Relaxed structures: ZrTi3Se8

In ZrTi3Se8, every Ti atom was replaced by V, Nb, Mo or Hf. Each began in the structure of ZrTi3Se8, and the atoms and the lattice relaxed within its symmetry.

ZrTi3Se8 (R-3m), relaxed in r2SCAN+rVV10 (VASP):
{"group": "R-3m", "cell": {"a": 7.226, "c": 18.898}, "sites": [["Se", "6c", 0, 0, 0.2539], ["Se", "18h", 0.0122, 0.5061, 0.2515], ["Ti", "9e", 0, 0.5, 0], ["Zr", "3a", 0, 0, 0]]}

ZrTi3Se8 (R-3m), relaxed in rev-vdW-DF2 (VASP):
{"group": "R-3m", "cell": {"a": 7.167, "c": 18.835}, "sites": [["Se", "6c", 0, 0, 0.2523], ["Se", "18h", 0.0121, 0.5061, 0.2497], ["Ti", "9e", 0, 0.5, 0], ["Zr", "3a", 0, 0, 0]]}

ZrV3Se8 (R-3m), spin-polarized, relaxed in rev-vdW-DF2 (VASP):
{"group": "R-3m", "cell": {"a": 6.895, "c": 18.93}, "sites": [["Se", "6c", 0, 0, 0.2529], ["Se", "18h", 0.0167, 0.5083, 0.2483], ["V", "9e", 0, 0.5, 0], ["Zr", "3a", 0, 0, 0]]}

ZrNb3Se8 (R-3m), relaxed in rev-vdW-DF2 (VASP):
{"group": "R-3m", "cell": {"a": 7.053, "c": 19.253}, "sites": [["Nb", "9e", 0, 0.5, 0], ["Se", "6c", 0, 0, 0.2478], ["Se", "18h", 0.0071, 0.5035, 0.2465], ["Zr", "3a", 0, 0, 0]]}

ZrMo3Se8 (R-3m), unstable to distortion according to a learned potential, relaxed in rev-vdW-DF2 (VASP):
{"group": "R-3m", "cell": {"a": 6.772, "c": 19.382}, "sites": [["Mo", "9e", 0, 0.5, 0], ["Se", "6c", 0, 0, 0.2483], ["Se", "18h", 0.0106, 0.5053, 0.2448], ["Zr", "3a", 0, 0, 0]]}

ZrHf3Se8 (R-3m), relaxed in r2SCAN+rVV10 (VASP):
{"group": "R-3m", "cell": {"a": 7.524, "c": 19.086}, "sites": [["Hf", "9e", 0, 0.5, 0], ["Se", "6c", 0, 0, 0.252], ["Se", "18h", 0.003, 0.5015, 0.2516], ["Zr", "3a", 0, 0, 0]]}

ZrHf3Se8 (R-3m), relaxed in rev-vdW-DF2 (VASP):
{"group": "R-3m", "cell": {"a": 7.491, "c": 19.028}, "sites": [["Hf", "9e", 0, 0.5, 0], ["Se", "6c", 0, 0, 0.2504], ["Se", "18h", 0.0026, 0.5013, 0.25], ["Zr", "3a", 0, 0, 0]]}

ZrNb3Se8 (R-3m), held on the lattice of ZrTi3Se8, relaxed in r2SCAN+rVV10 (VASP):
{"group": "R-3m", "cell": {"a": 7.227, "c": 18.897}, "sites": [["Nb", "9e", 0, 0.5, 0], ["Se", "6c", 0, 0, 0.249], ["Se", "18h", 0.0075, 0.5038, 0.248], ["Zr", "3a", 0, 0, 0]]}

ZrNb3Se8 (R-3m), held on the lattice of ZrTi3Se8, relaxed in rev-vdW-DF2 (VASP):
{"group": "R-3m", "cell": {"a": 7.167, "c": 18.835}, "sites": [["Nb", "9e", 0, 0.5, 0], ["Se", "6c", 0, 0, 0.2473], ["Se", "18h", 0.0075, 0.5037, 0.2461], ["Zr", "3a", 0, 0, 0]]}
